Cubic Nb4Fe4Sb3As from first principles

This crystal was derived from NbFeSb (F-43m) by replacing 25% of the Sb by As in an ordered pattern.

How was it computed?
Structure relaxed by PBEsol in the program VASP. Relaxed separately: revTPSS (VASP).

Computing times, on virtual CPUs of a shared Intel Xeon server
Method | k-points | One run
PBEsol (VASP) | 5×5×5 | 82 s on 1 CPU
revTPSS (VASP) | 5×5×5 | 3.8 min on 2 CPUs
One run is the wall time to compute the 12-atom cell from scratch, at fixed geometry with those k-points, plus any analysis of its bands, orbitals and charges, which differs between methods.

The properties listed below are for a state with no moment on Fe. The thermal expansion is from quasi-harmonic theory to first order, for the perfect crystal. Against 85 measured crystals, PBEsol's mean coefficient was typically 8% off in insulators and 12% in metals, mostly too low, and one time in ten a quarter off or more. The phonons were computed in supercells, with k-meshes of their own.

What does the calculation predict?
Property | Method and value
Band gap (eV) | PBEsol gives 0.47, revTPSS gives 0.51
Formation energy (eV/atom) | PBEsol gives −0.440, revTPSS gives −0.353
Volume per atom (Å³) | PBEsol gives 16.50, revTPSS gives 16.66
Mean linear thermal expansion coefficient at 300 K (10⁻⁶/K) | PBEsol gives 6.59

In PBEsol the gap is indirect; the valence edge is mainly Fe d; the conduction edge is mainly Nb d.

What is known of its stability?
At 0 K, PBEsol finds no imaginary vibration at the zone centre. Its PBEsol energy of mixing from NbFeSb and NbFeAs in the F-43m structure is +24 meV/atom.

Where are the atoms?
The crystal is cubic (P-43m). Its primitive cell in fractional coordinates:
a, b, c = 5.829, 5.829, 5.829 Å; α, β, γ = 90°, 90°, 90°
Fe 0.2543 0.2543 0.2543
Fe 0.2543 0.7457 0.7457
Fe 0.7457 0.2543 0.7457
Fe 0.7457 0.7457 0.2543
Nb 0 0 0
Nb 0 0.5 0.5
Nb 0.5 0 0.5
Nb 0.5 0.5 0
As 0.5 0.5 0.5
Sb 0.5 0 0
Sb 0 0.5 0
Sb 0 0 0.5